Relaxed structures: C3H5NS2

In C3H5NS2, every S atom was replaced by O, Se or Te. Each began in the structure of C3H5NS2, and the atoms and the lattice relaxed within its symmetry.

C3H5NS2 (P-1), relaxed in r2SCAN+D3(BJ):
{"group": "P-1", "cell": {"a": 5.383, "b": 6.41, "c": 7.58, "alpha": 84.55, "beta": 75.45, "gamma": 71.86}, "sites": [["C", "2i", 0.0717, 0.6562, 0.2317], ["C", "2i", 0.11, 0.9612, 0.6997], ["C", "2i", 0.3059, 0.7409, 0.1249], ["H", "2i", 0.0021, 0.4202, 0.8589], ["H", "2i", 0.1353, 0.5341, 0.3347], ["H", "2i", 0.3146, 0.1808, 0.5937], ["H", "2i", 0.3483, 0.7152, 0.9791], ["H", "2i", 0.4868, 0.6634, 0.1746], ["N", "2i", 0.1442, 0.1582, 0.6804], ["S", "2i", 0.2038, 0.0347, 0.1632], ["S", "2i", 0.3313, 0.728, 0.6087]]}

C3H5NO2 (P-1), relaxed in r2SCAN+D3(BJ):
{"group": "P-1", "cell": {"a": 5.106, "b": 5.525, "c": 7.014, "alpha": 86.45, "beta": 70.06, "gamma": 75.65}, "sites": [["C", "2i", 0.0951, 0.6381, 0.2375], ["C", "2i", 0.1338, 0.9439, 0.6942], ["C", "2i", 0.3013, 0.8021, 0.1325], ["H", "2i", 0.0302, 0.5507, 0.1315], ["H", "2i", 0.1867, 0.4927, 0.3242], ["H", "2i", 0.3332, 0.2163, 0.5415], ["H", "2i", 0.4048, 0.763, 0.9706], ["H", "2i", 0.462, 0.7933, 0.2044], ["N", "2i", 0.1448, 0.1774, 0.633], ["O", "2i", 0.1218, 0.0552, 0.1602], ["O", "2i", 0.318, 0.749, 0.6354]]}

C3H5NO2 (P-1), relaxed in rVV10:
{"group": "P-1", "cell": {"a": 5.097, "b": 5.559, "c": 7.007, "alpha": 86.59, "beta": 70.4, "gamma": 75.47}, "sites": [["C", "2i", 0.0979, 0.633, 0.2355], ["C", "2i", 0.1325, 0.9468, 0.695], ["C", "2i", 0.3071, 0.7949, 0.1307], ["H", "2i", 0.0343, 0.5439, 0.128], ["H", "2i", 0.1883, 0.4884, 0.3247], ["H", "2i", 0.3355, 0.219, 0.543], ["H", "2i", 0.409, 0.7573, 0.9675], ["H", "2i", 0.4704, 0.7837, 0.2026], ["N", "2i", 0.1458, 0.1809, 0.6364], ["O", "2i", 0.1279, 0.0517, 0.1598], ["O", "2i", 0.3177, 0.7497, 0.6353]]}

C3H5NSe2 (P-1), relaxed in rVV10:
{"group": "P-1", "cell": {"a": 5.523, "b": 6.811, "c": 8.124, "alpha": 84.93, "beta": 75.13, "gamma": 72.65}, "sites": [["C", "2i", 0.062, 0.6646, 0.2702], ["C", "2i", 0.1157, 0.9653, 0.7055], ["C", "2i", 0.2724, 0.7202, 0.1272], ["H", "2i", 0.0119, 0.4526, 0.7687], ["H", "2i", 0.1385, 0.6057, 0.383], ["H", "2i", 0.243, 0.7128, 0.9999], ["H", "2i", 0.3291, 0.165, 0.5982], ["H", "2i", 0.4686, 0.6267, 0.1344], ["N", "2i", 0.1577, 0.1487, 0.6804], ["Se", "2i", 0.236, 0.0143, 0.1687], ["Se", "2i", 0.3565, 0.7166, 0.6302]]}

C3H5NSe2 (P-1), held on the lattice of C3H5NS2, relaxed in r2SCAN+D3(BJ):
{"group": "P-1", "cell": {"a": 5.382, "b": 6.411, "c": 7.579, "alpha": 84.58, "beta": 75.46, "gamma": 71.88}, "sites": [["C", "2i", 0.0792, 0.6493, 0.2224], ["C", "2i", 0.1038, 0.9681, 0.7027], ["C", "2i", 0.3201, 0.7229, 0.1146], ["H", "2i", 0.0029, 0.5732, 0.1329], ["H", "2i", 0.1361, 0.5288, 0.3281], ["H", "2i", 0.3091, 0.1877, 0.6073], ["H", "2i", 0.3535, 0.7061, 0.9686], ["H", "2i", 0.4987, 0.3651, 0.8394], ["N", "2i", 0.1367, 0.1633, 0.6919], ["Se", "2i", 0.2375, 0.0349, 0.1627], ["Se", "2i", 0.3492, 0.7174, 0.6018]]}

C3H5NSe2 (P-1), held on the lattice of C3H5NS2, relaxed in rVV10:
{"group": "P-1", "cell": {"a": 5.367, "b": 6.437, "c": 7.595, "alpha": 84.95, "beta": 75.69, "gamma": 72.03}, "sites": [["C", "2i", 0.0784, 0.6479, 0.2199], ["C", "2i", 0.1037, 0.968, 0.7038], ["C", "2i", 0.3223, 0.7195, 0.1128], ["H", "2i", 0.0017, 0.5703, 0.1299], ["H", "2i", 0.1332, 0.5287, 0.3273], ["H", "2i", 0.3138, 0.1871, 0.6107], ["H", "2i", 0.3529, 0.7067, 0.966], ["H", "2i", 0.4947, 0.3719, 0.8429], ["N", "2i", 0.1396, 0.1627, 0.6957], ["Se", "2i", 0.2464, 0.0328, 0.1667], ["Se", "2i", 0.3534, 0.7142, 0.6033]]}
